Relaxed structures: CaCoSb2

In CaCoSb2 at 6 GPa, every Sb atom was replaced by As or Sn. Each began in the structure of CaCoSb2, and the atoms and the lattice relaxed at 6 GPa within its symmetry.

CaCoSb2 (P4/nmm), at 6 GPa, spin-polarized, relaxed in r2SCAN (our DFT code):
{"group": "P4/nmm", "origin": 2, "cell": {"a": 4.227, "c": 9.546}, "sites": [["Ca", "2c", 0.25, 0.25, 0.7563], ["Co", "2a", 0.25, 0.75, 0], ["Sb", "2b", 0.25, 0.75, 0.5], ["Sb", "2c", 0.25, 0.25, 0.1358]]}

CaCoSb2 (P4/nmm), at 6 GPa, spin-polarized, relaxed in PBEsol (our DFT code):
{"group": "P4/nmm", "origin": 2, "cell": {"a": 4.174, "c": 9.354}, "sites": [["Ca", "2c", 0.25, 0.25, 0.7569], ["Co", "2a", 0.25, 0.75, 0], ["Sb", "2b", 0.25, 0.75, 0.5], ["Sb", "2c", 0.25, 0.25, 0.1431]]}

CaCoSb2 (P4/nmm), at 6 GPa, spin-polarized, relaxed in BEEF-vdW (VASP):
{"group": "P4/nmm", "origin": 2, "cell": {"a": 4.258, "c": 9.489}, "sites": [["Ca", "2c", 0.25, 0.25, 0.7581], ["Co", "2a", 0.25, 0.75, 0], ["Sb", "2b", 0.25, 0.75, 0.5], ["Sb", "2c", 0.25, 0.25, 0.1418]]}

CaCoSb2 (P4/nmm), at 6 GPa, spin-polarized, relaxed in r2SCAN+rVV10 (our DFT code):
{"group": "P4/nmm", "origin": 2, "cell": {"a": 4.214, "c": 9.47}, "sites": [["Ca", "2c", 0.25, 0.25, 0.7567], ["Co", "2a", 0.25, 0.75, 0], ["Sb", "2b", 0.25, 0.75, 0.5], ["Sb", "2c", 0.25, 0.25, 0.1373]]}

CaCoSb2 (P4/nmm), at 6 GPa, spin-polarized, relaxed in HSE06 (our DFT code) (doubtful):
{"group": "P4/nmm", "origin": 2, "cell": {"a": 4.299, "c": 9.447}, "sites": [["Ca", "2c", 0.25, 0.25, 0.758], ["Co", "2a", 0.25, 0.75, 0], ["Sb", "2b", 0.25, 0.75, 0.5], ["Sb", "2c", 0.25, 0.25, 0.1494]]}

CaCoSb2 (P4/nmm), at 6 GPa, spin-polarized, relaxed in LDA (CP2K):
{"group": "P4/nmm", "origin": 2, "cell": {"a": 4.155, "c": 9.296}, "sites": [["Ca", "2c", 0.25, 0.25, 0.7565], ["Co", "2a", 0.25, 0.75, 0], ["Sb", "2b", 0.25, 0.75, 0.5], ["Sb", "2c", 0.25, 0.25, 0.1436]]}

CaCoAs2 (P4/nmm), at 6 GPa, relaxed in r2SCAN (our DFT code):
{"group": "P4/nmm", "origin": 2, "cell": {"a": 3.78, "c": 9.776}, "sites": [["As", "2b", 0.25, 0.75, 0.5], ["As", "2c", 0.25, 0.25, 0.1335], ["Ca", "2c", 0.25, 0.25, 0.7349], ["Co", "2a", 0.25, 0.75, 0]]}

CaCoAs2 (P4/nmm), at 6 GPa, relaxed in PBEsol (our DFT code):
{"group": "P4/nmm", "origin": 2, "cell": {"a": 3.759, "c": 9.585}, "sites": [["As", "2b", 0.25, 0.75, 0.5], ["As", "2c", 0.25, 0.25, 0.1371], ["Ca", "2c", 0.25, 0.25, 0.7371], ["Co", "2a", 0.25, 0.75, 0]]}

CaCoAs2 (P4/nmm), at 6 GPa, relaxed in BEEF-vdW (VASP):
{"group": "P4/nmm", "origin": 2, "cell": {"a": 3.847, "c": 9.66}, "sites": [["As", "2b", 0.25, 0.75, 0.5], ["As", "2c", 0.25, 0.25, 0.1363], ["Ca", "2c", 0.25, 0.25, 0.7372], ["Co", "2a", 0.25, 0.75, 0]]}

CaCoAs2 (P4/nmm), at 6 GPa, relaxed in r2SCAN+rVV10 (our DFT code):
{"group": "P4/nmm", "origin": 2, "cell": {"a": 3.767, "c": 9.725}, "sites": [["As", "2b", 0.25, 0.75, 0.5], ["As", "2c", 0.25, 0.25, 0.1346], ["Ca", "2c", 0.25, 0.25, 0.7354], ["Co", "2a", 0.25, 0.75, 0]]}

CaCoAs2 (P4/nmm), at 6 GPa, relaxed in HSE06 (our DFT code) (doubtful: the cells may be in different spin or electronic states, so their differences needn't come from the stated change):
{"group": "P4/nmm", "origin": 2, "cell": {"a": 3.768, "c": 9.709}, "sites": [["As", "2b", 0.25, 0.75, 0.5], ["As", "2c", 0.25, 0.25, 0.1333], ["Ca", "2c", 0.25, 0.25, 0.7366], ["Co", "2a", 0.25, 0.75, 0]]}

CaCoAs2 (P4/nmm), at 6 GPa, relaxed in LDA (CP2K):
{"group": "P4/nmm", "origin": 2, "cell": {"a": 3.738, "c": 9.505}, "sites": [["As", "2b", 0.25, 0.75, 0.5], ["As", "2c", 0.25, 0.25, 0.1377], ["Ca", "2c", 0.25, 0.25, 0.7366], ["Co", "2a", 0.25, 0.75, 0]]}

CaCoSn2 (P4/nmm), at 6 GPa, relaxed in r2SCAN (our DFT code):
{"group": "P4/nmm", "origin": 2, "cell": {"a": 4.212, "c": 9.39}, "sites": [["Ca", "2c", 0.25, 0.25, 0.7656], ["Co", "2a", 0.25, 0.75, 0], ["Sn", "2b", 0.25, 0.75, 0.5], ["Sn", "2c", 0.25, 0.25, 0.1447]]}

CaCoSn2 (P4/nmm), at 6 GPa, relaxed in PBEsol (our DFT code):
{"group": "P4/nmm", "origin": 2, "cell": {"a": 4.203, "c": 9.03}, "sites": [["Ca", "2c", 0.25, 0.25, 0.7699], ["Co", "2a", 0.25, 0.75, 0], ["Sn", "2b", 0.25, 0.75, 0.5], ["Sn", "2c", 0.25, 0.25, 0.1539]]}

CaCoSn2 (P4/nmm), at 6 GPa, relaxed in BEEF-vdW (VASP):
{"group": "P4/nmm", "origin": 2, "cell": {"a": 4.29, "c": 9.166}, "sites": [["Ca", "2c", 0.25, 0.25, 0.7718], ["Co", "2a", 0.25, 0.75, 0], ["Sn", "2b", 0.25, 0.75, 0.5], ["Sn", "2c", 0.25, 0.25, 0.154]]}

CaCoSn2 (P4/nmm), at 6 GPa, relaxed in r2SCAN+rVV10 (our DFT code):
{"group": "P4/nmm", "origin": 2, "cell": {"a": 4.205, "c": 9.252}, "sites": [["Ca", "2c", 0.25, 0.25, 0.7667], ["Co", "2a", 0.25, 0.75, 0], ["Sn", "2b", 0.25, 0.75, 0.5], ["Sn", "2c", 0.25, 0.25, 0.1478]]}

CaCoSn2 (P4/nmm), at 6 GPa, relaxed in HSE06 (our DFT code) (doubtful: the cells may be in different spin or electronic states, so their differences needn't come from the stated change):
{"group": "P4/nmm", "origin": 2, "cell": {"a": 4.222, "c": 9.268}, "sites": [["Ca", "2c", 0.25, 0.25, 0.7709], ["Co", "2a", 0.25, 0.75, 0], ["Sn", "2b", 0.25, 0.75, 0.5], ["Sn", "2c", 0.25, 0.25, 0.1454]]}

CaCoSn2 (P4/nmm), at 6 GPa, relaxed in LDA (CP2K):
{"group": "P4/nmm", "origin": 2, "cell": {"a": 4.16, "c": 9.044}, "sites": [["Ca", "2c", 0.25, 0.25, 0.768], ["Co", "2a", 0.25, 0.75, 0], ["Sn", "2b", 0.25, 0.75, 0.5], ["Sn", "2c", 0.25, 0.25, 0.1503]]}
